Sc2NbSb (P4/mmm)

Sc2NbSb was modelled from Hf2NbSb (P4/mmm) by replacing Hf by Sc.

VASP relaxed the cell in r2SCAN, with PBE PAW potentials (Sc_sv, Nb_sv, Sb), a 450 eV cutoff, Gaussian smearing of 0.1 eV. That geometry also served for RPA@r2SCAN (VASP). A copy was also relaxed with PBEsol (VASP) and the machine-learned potential PET-OMat-S.

Computing times, on virtual CPUs of a shared Intel Xeon server
Method | k-points | One run
r2SCAN (VASP) | 11×11×7 | not given
r2SCAN (GPAW) | 11×11×7 | 9.1 min on 2 CPUs
PBEsol (VASP) | 11×11×7 | not given
MS-B86bl (VASP) | 11×11×7 | not given
RPA@r2SCAN (VASP) | n/a | not given
PET-OMat-S | n/a | under 1 s on 1 CPU
One run is the wall time to compute the 4-atom cell from scratch, at fixed geometry with those k-points, plus any analysis of its bands, orbitals and charges, which differs between methods. The RPA's time for a cell covers about twenty starts of its program, on the primitive cell and several k-meshes, which count as one run.

The RPA's numerical error is about 5 meV per atom in a crystal with a clear gap and 15 in one without, or at times three times that, so it doesn't resolve smaller differences. The Fermi velocity is from interpolated bands, which at times puts it 10 to 20% too low. The density of states is a broadened average over interpolated bands, and can be 20% or more from the value at the Fermi level itself.

The crystal is tetragonal (P4/mmm). Its primitive cell in fractional coordinates:
a, b, c = 3.676, 3.676, 6.294 Å; α, β, γ = 90°, 90°, 90°
Nb 0.5 0.5 0
Sb 0.5 0.5 0.5
Sc 0 0 0.2458
Sc 0 0 0.7542

Formation energy (eV/atom): r2SCAN gives −0.391, PBEsol gives −0.371, RPA@r2SCAN gives −0.398, PET-OMat-S gives −0.327
Volume per atom (Å³): r2SCAN gives 21.27, PBEsol gives 20.44, PET-OMat-S gives 21.32
Bulk modulus (GPa): PET-OMat-S gives 82
Density of states at E_F (states/eV per atom): r2SCAN gives 1.14, PBEsol gives 1.16
Highest phonon at Γ (cm⁻¹): PBEsol gives 257, PET-OMat-S gives 240
Mean Fermi velocity (10⁵ m/s): r2SCAN gives 2.9, PBEsol gives 3.0

It has no band gap in r2SCAN, and the states at the Fermi level are mainly Nb d and Sc d.

At 0 K, PBEsol finds no imaginary vibration at the zone centre.